Cubic CaLaPdGa from first principles

CaLaPdGa was derived from CaLaCuGa (F-43m) by replacing Cu by Pd.

How was it computed?
Our DFT code relaxed the cell in r2SCAN, with our DFT code's soft PAW datasets, plane waves to 500 eV, Gaussian smearing of 0.1 eV. That geometry also served for RPA@r2SCAN (VASP). A copy was also relaxed with the hybrid HSE06 (our DFT code) and PBEsol (our DFT code).

Computing times, on virtual CPUs of a shared AMD EPYC server
Method | k-points | One run
r2SCAN (our DFT code) | 9×9×9 | 32 s on 1 CPU
PBEsol (our DFT code) | 9×9×9 | 22 s on 1 CPU
mBEEF (VASP) | 9×9×9 | not given
rSCAN (GPAW) | 9×9×9 | not given
HSE06 (our DFT code) | 7×7×7 | 45 s on 4 CPUs
HSEsol (our DFT code) | 7×7×7 | 37 s on 4 CPUs
RPA@r2SCAN (VASP) | n/a | not given
PBEsol+DMFT (w2dynamics) | 14×14×14 | not given
One run is the wall time to compute the 4-atom cell from scratch, at fixed geometry with those k-points, plus any analysis of its bands, orbitals and charges, which differs between methods. The RPA's time for a cell covers about twenty starts of its program, on the primitive cell and several k-meshes, which count as one run. DMFT's k-points and times are for primitive cells, which can have fewer atoms, and one run covers its bands and all the iterations of its loop.

The RPA's numerical error is about 5 meV per atom in a crystal with a clear gap and 15 in one without, or at times three times that, so it doesn't resolve smaller differences. HSE06 tends to make a metal's bands too wide and its moments too large, so a GGA is often nearer to measurement. The density of states is a broadened average over interpolated bands, and can be 20% or more from the value at the Fermi level itself.

Where are the atoms?
The crystal is cubic (F-43m). Its primitive cell in extended XYZ format, in Å:
4
Lattice="0 3.6571 3.6571 3.6571 0 3.6571 3.6571 3.6571 0" pbc="T T T"
Ca 0 0 0
Pd 5.486 5.486 5.486
Ga 1.829 1.829 1.829
La 3.657 3.657 3.657

What does the calculation predict?
Property | r2SCAN | HSE06 | PBEsol | RPA@r2SCAN
Formation energy (eV/atom) | −0.623 | −0.660 | −0.566 | −0.560
Volume per atom (Å³) | 24.46 | 24.78 | 23.51 | n/a
Bulk modulus (GPa) | n/a | 56 | 61 | n/a
Density of states at E_F (states/eV per atom) | 0.71 | 0.60 | 0.73 | n/a
Shear modulus (GPa) | n/a | 19 | 19 | n/a
Debye temperature from elasticity (K) | n/a | 203 | 202 | n/a

It has no band gap in r2SCAN, and the states at the Fermi level are mainly Ga p and La d. It has none in HSE06 or HSEsol either. Dynamical mean-field theory (PBEsol+DMFT in w2dynamics; U = 5.1 eV and J = 0.7 eV on Pd d; no 4f states) describes the paramagnet at 600 K. Such results depend on U and J. The paramagnet is a Fermi liquid. It has a mass enhancement of 1.0 and no large unscreened d moment.

What is known of its stability?
At 0 K, r2SCAN finds no imaginary vibration at the zone centre.